Relaxed structures: Ba2CaMoO6

Films of Ba2CaMoO6 with (110) faces were cut to different thicknesses. Each has the bulk's composition, and bare surfaces. The in-plane lattice was held at the bulk's, and all atoms relaxed.

Ba2CaMoO6 (Fm-3m), relaxed in r2SCAN (VASP):
{"group": "Fm-3m", "cell": {"a": 8.403}, "sites": [["Ba", "8c", 0.25, 0.25, 0.25], ["Ca", "4a", 0, 0, 0], ["Mo", "4b", 0, 0, 0.5], ["O", "24e", 0, 0, 0.2713]]}

The (110) surface of Ba2CaMoO6 (Fm-3m), 5.9 Å film, relaxed in r2SCAN (VASP):
20
Lattice="5.9417 0 0 0 8.4028 0 0 0 18.6605" pbc="T T F"
O 1.519 0 6.769
O 4.422 0 6.769
Mo 2.971 0 7.802
Ca 2.971 4.201 7.77
O 2.971 1.945 7.956
O 2.971 6.458 7.956
Ba 0 1.898 8.083
Ba 0 6.505 8.083
O 1.339 4.201 9.19
O 4.603 4.201 9.19
O 1.632 0 9.47
O 4.309 0 9.47
Ba 2.971 2.303 10.577
Ba 2.971 6.099 10.577
O 0 2.256 10.704
O 0 6.147 10.704
Ca 0 0 10.89
Mo 0 4.201 10.859
O 1.452 4.201 11.891
O 4.49 4.201 11.891

The (110) surface of Ba2CaMoO6 (Fm-3m), 8.8 Å film, relaxed in r2SCAN (VASP):
30
Lattice="5.9417 0 0 0 8.4028 0 0 0 21.6102" pbc="T T F"
O 1.52 0 6.573
O 4.422 0 6.573
Mo 2.971 0 7.613
O 2.971 1.949 7.862
O 2.971 6.454 7.862
Ba 0 1.814 7.987
Ca 2.971 4.201 7.99
Ba 0 6.588 7.987
O 1.588 0 9.217
O 4.354 0 9.217
O 1.328 4.201 9.408
O 4.613 4.201 9.408
Ca 0 0 10.805
Ba 2.971 1.892 10.805
O 0 2.289 10.805
Mo 0 4.201 10.805
O 0 6.114 10.805
Ba 2.971 6.511 10.805
O 1.328 4.201 12.202
O 4.613 4.201 12.202
O 1.588 0 12.394
O 4.354 0 12.394
Ba 0 1.814 13.623
Ca 2.971 4.201 13.62
Ba 0 6.588 13.623
O 2.971 1.949 13.748
O 2.971 6.454 13.748
Mo 2.971 0 13.997
O 1.52 0 15.038
O 4.422 0 15.038

The (110) surface of Ba2CaMoO6 (Fm-3m), 8.8 Å film, relaxed in PBEsol (GPAW):
30
Lattice="5.9055 0 0 0 8.3516 0 0 0 21.6102" pbc="T T F"
O 1.507 0 6.593
O 4.398 0 6.593
Mo 2.953 0 7.625
O 2.953 1.94 7.881
O 2.953 6.411 7.881
Ba 0 1.806 8.013
Ca 2.953 4.176 8.005
Ba 0 6.546 8.013
O 1.576 0 9.23
O 4.329 0 9.23
O 1.323 4.176 9.412
O 4.582 4.176 9.412
Ca 0 0 10.805
Ba 2.953 1.877 10.805
O 0 2.268 10.805
Mo 0 4.176 10.805
O 0 6.083 10.805
Ba 2.953 6.474 10.805
O 1.323 4.176 12.198
O 4.582 4.176 12.198
O 1.576 0 12.38
O 4.329 0 12.38
Ba 0 1.806 13.597
Ca 2.953 4.176 13.606
Ba 0 6.546 13.597
O 2.953 1.94 13.73
O 2.953 6.411 13.73
Mo 2.953 0 13.986
O 1.507 0 15.017
O 4.398 0 15.017

The (110) surface of Ba2CaMoO6 (Fm-3m), 11.8 Å film, relaxed in r2SCAN (VASP):
40
Lattice="5.9417 0 0 0 8.4028 0 0 0 24.5599" pbc="T T F"
O 1.525 0 6.64
O 4.417 0 6.64
Mo 2.971 0 7.684
O 2.971 1.943 7.913
Ca 2.971 4.201 7.86
O 2.971 6.459 7.913
Ba 0 1.825 8.028
Ba 0 6.577 8.028
O 1.302 4.201 9.239
O 4.639 4.201 9.239
O 1.601 0 9.315
O 4.341 0 9.315
Ba 2.971 2.01 10.696
O 0 2.283 10.743
Mo 0 4.201 10.72
O 0 6.119 10.743
Ba 2.971 6.393 10.696
Ca 0 0 10.925
O 1.395 4.201 11.982
O 4.547 4.201 11.982
O 1.576 0 12.578
O 4.366 0 12.578
Ca 2.971 4.201 13.635
Mo 2.971 0 13.84
O 2.971 1.918 13.817
O 2.971 6.485 13.817
Ba 0 2.191 13.863
Ba 0 6.211 13.863
O 1.37 4.201 15.245
O 4.571 4.201 15.245
O 1.668 0 15.321
O 4.273 0 15.321
Ba 2.971 2.376 16.531
Ba 2.971 6.027 16.531
O 0 2.258 16.647
O 0 6.145 16.647
Ca 0 0 16.7
Mo 0 4.201 16.876
O 1.446 4.201 17.92
O 4.495 4.201 17.92
